Relaxed structures: InSb

Biaxial strain was applied to InSb in the (11-20) plane. Positive strain is tensile. The atoms and the rest of the lattice relaxed, so that the only stress is the imposed one.

InSb (P63mc), +1% biaxial strain in the (11-20) plane, relaxed in PBE (Quantum ESPRESSO):
{"group": "Cmc2_1", "cell": {"a": 4.649, "b": 8.189, "c": 7.779}, "sites": [["In", "4a", 0, 0.3331, 0.4987], ["Sb", "4a", 0, 0.3355, 0.1258]]}

InSb (P63mc), +2% biaxial strain in the (11-20) plane, relaxed in PBE (Quantum ESPRESSO):
{"group": "Cmc2_1", "cell": {"a": 4.622, "b": 8.27, "c": 7.856}, "sites": [["In", "4a", 0, 0.3331, 0.4982], ["Sb", "4a", 0, 0.3371, 0.1263]]}

InSb (P63mc), +3% biaxial strain in the (11-20) plane, relaxed in PBE (Quantum ESPRESSO):
{"group": "Cmc2_1", "cell": {"a": 4.597, "b": 8.351, "c": 7.934}, "sites": [["In", "4a", 0, 0.3331, 0.4978], ["Sb", "4a", 0, 0.3386, 0.1267]]}

InSb (P63mc), +3% biaxial strain in the (11-20) plane, other dimensions held, relaxed in PBE (Quantum ESPRESSO):
{"group": "Cmc2_1", "cell": {"a": 4.681, "b": 8.351, "c": 7.934}, "sites": [["In", "4a", 0, 0.3332, 0.4985], ["Sb", "4a", 0, 0.3366, 0.126]]}
